Relaxed structures: Co2PtAl3

In Co2PtAl3, every Pt atom was replaced by Ni or Ir. Each began in the structure of Co2PtAl3, and the atoms and the lattice relaxed within its symmetry.

Co2PtAl3 (P4/mmm), relaxed in vdW-DF3-opt2 (Quantum ESPRESSO):
{"group": "P4/mmm", "cell": {"a": 2.812, "c": 9.476}, "sites": [["Al", "1d", 0.5, 0.5, 0.5], ["Al", "2h", 0.5, 0.5, 0.1922], ["Co", "2g", 0, 0, 0.345], ["Pt", "1a", 0, 0, 0]]}

Co2PtAl3 (P4/mmm), relaxed in LDA (GPAW):
{"group": "P4/mmm", "cell": {"a": 2.774, "c": 9.364}, "sites": [["Al", "1d", 0.5, 0.5, 0.5], ["Al", "2h", 0.5, 0.5, 0.1922], ["Co", "2g", 0, 0, 0.3451], ["Pt", "1a", 0, 0, 0]]}

Co2NiAl3 (P4/mmm), relaxed in vdW-DF3-opt2 (Quantum ESPRESSO):
{"group": "P4/mmm", "cell": {"a": 2.832, "c": 8.671}, "sites": [["Al", "1d", 0.5, 0.5, 0.5], ["Al", "2h", 0.5, 0.5, 0.1698], ["Co", "2g", 0, 0, 0.3339], ["Ni", "1a", 0, 0, 0]]}

Co2NiAl3 (P4/mmm), relaxed in LDA (GPAW):
{"group": "P4/mmm", "cell": {"a": 2.798, "c": 8.525}, "sites": [["Al", "1d", 0.5, 0.5, 0.5], ["Al", "2h", 0.5, 0.5, 0.1692], ["Co", "2g", 0, 0, 0.3336], ["Ni", "1a", 0, 0, 0]]}

Co2NiAl3 (P4/mmm), relaxed in HSE06 (our DFT code):
{"group": "P4/mmm", "cell": {"a": 2.848, "c": 8.366}, "sites": [["Al", "1d", 0.5, 0.5, 0.5], ["Al", "2h", 0.5, 0.5, 0.1673], ["Co", "2g", 0, 0, 0.3331], ["Ni", "1a", 0, 0, 0]]}

Co2IrAl3 (P4/mmm), spin-polarized, relaxed in r2SCAN (our DFT code):
{"group": "P4/mmm", "cell": {"a": 2.905, "c": 8.585}, "sites": [["Al", "1d", 0.5, 0.5, 0.5], ["Al", "2h", 0.5, 0.5, 0.1806], ["Co", "2g", 0, 0, 0.3392], ["Ir", "1a", 0, 0, 0]]}

Co2IrAl3 (P4/mmm), spin-polarized, relaxed in LDA (GPAW):
{"group": "P4/mmm", "cell": {"a": 2.871, "c": 8.544}, "sites": [["Al", "1d", 0.5, 0.5, 0.5], ["Al", "2h", 0.5, 0.5, 0.1809], ["Co", "2g", 0, 0, 0.3395], ["Ir", "1a", 0, 0, 0]]}

Co2IrAl3 (P4/mmm), spin-polarized, relaxed in HSE06 (our DFT code):
{"group": "P4/mmm", "cell": {"a": 2.912, "c": 8.56}, "sites": [["Al", "1d", 0.5, 0.5, 0.5], ["Al", "2h", 0.5, 0.5, 0.1808], ["Co", "2g", 0, 0, 0.3389], ["Ir", "1a", 0, 0, 0]]}

Co2NiAl3 (P4/mmm), held on the lattice of Co2PtAl3, relaxed in r2SCAN (our DFT code):
{"group": "P4/mmm", "cell": {"a": 2.801, "c": 9.42}, "sites": [["Al", "1d", 0.5, 0.5, 0.5], ["Al", "2h", 0.5, 0.5, 0.1745], ["Co", "2g", 0, 0, 0.3376], ["Ni", "1a", 0, 0, 0]]}

Co2NiAl3 (P4/mmm), held on the lattice of Co2PtAl3, relaxed in PBEsol (our DFT code):
{"group": "P4/mmm", "cell": {"a": 2.796, "c": 9.426}, "sites": [["Al", "1d", 0.5, 0.5, 0.5], ["Al", "2h", 0.5, 0.5, 0.1745], ["Co", "2g", 0, 0, 0.337], ["Ni", "1a", 0, 0, 0]]}

Co2NiAl3 (P4/mmm), held on the lattice of Co2PtAl3, relaxed in LDA (GPAW):
{"group": "P4/mmm", "cell": {"a": 2.774, "c": 9.364}, "sites": [["Al", "1d", 0.5, 0.5, 0.5], ["Al", "2h", 0.5, 0.5, 0.1741], ["Co", "2g", 0, 0, 0.3367], ["Ni", "1a", 0, 0, 0]]}

Co2NiAl3 (P4/mmm), held on the lattice of Co2PtAl3, relaxed in HSE06 (our DFT code):
{"group": "P4/mmm", "cell": {"a": 2.797, "c": 9.362}, "sites": [["Al", "1d", 0.5, 0.5, 0.5], ["Al", "2h", 0.5, 0.5, 0.1764], ["Co", "2g", 0, 0, 0.3391], ["Ni", "1a", 0, 0, 0]]}
